Relaxed structures: La3YO6

In La3YO6, every Y atom was replaced by Al, Sc or Lu. Each began in the structure of La3YO6, and the atoms and the lattice relaxed within its symmetry.

La3AlO6 (P3m1), unstable to distortion according to a learned potential, relaxed in PBEsol (VASP):
{"group": "P3m1", "cell": {"a": 3.78, "c": 11.595}, "sites": [["Al", "1a", 0, 0, 0.3646], ["La", "1a", 0, 0, 0.8669], ["La", "1c", "2/3", "1/3", 0.1345], ["La", "1c", "2/3", "1/3", 0.5885], ["O", "1a", 0, 0, 0.2099], ["O", "1a", 0, 0, 0.6635], ["O", "1b", "1/3", "2/3", 0.0209], ["O", "1b", "1/3", "2/3", 0.4804], ["O", "1c", "2/3", "1/3", 0.3511], ["O", "1c", "2/3", "1/3", 0.8197]]}

La3LuO6 (P3m1), relaxed in PBEsol (VASP):
{"group": "P3m1", "cell": {"a": 3.83, "c": 11.893}, "sites": [["La", "1a", 0, 0, 0.8722], ["La", "1c", "2/3", "1/3", 0.1283], ["La", "1c", "2/3", "1/3", 0.6074], ["Lu", "1a", 0, 0, 0.372], ["O", "1a", 0, 0, 0.1914], ["O", "1a", 0, 0, 0.671], ["O", "1b", "1/3", "2/3", 0.0092], ["O", "1b", "1/3", "2/3", 0.4913], ["O", "1c", "2/3", "1/3", 0.3369], ["O", "1c", "2/3", "1/3", 0.8203]]}

La3ScO6 (P3m1), held on the lattice of La3YO6, relaxed in PBEsol (VASP):
{"group": "P3m1", "cell": {"a": 3.844, "c": 11.939}, "sites": [["La", "1a", 0, 0, 0.8678], ["La", "1c", "2/3", "1/3", 0.1317], ["La", "1c", "2/3", "1/3", 0.5985], ["O", "1a", 0, 0, 0.1999], ["O", "1a", 0, 0, 0.6679], ["O", "1b", "1/3", "2/3", 0.0171], ["O", "1b", "1/3", "2/3", 0.4881], ["O", "1c", "2/3", "1/3", 0.3412], ["O", "1c", "2/3", "1/3", 0.821], ["Sc", "1a", 0, 0, 0.3667]]}
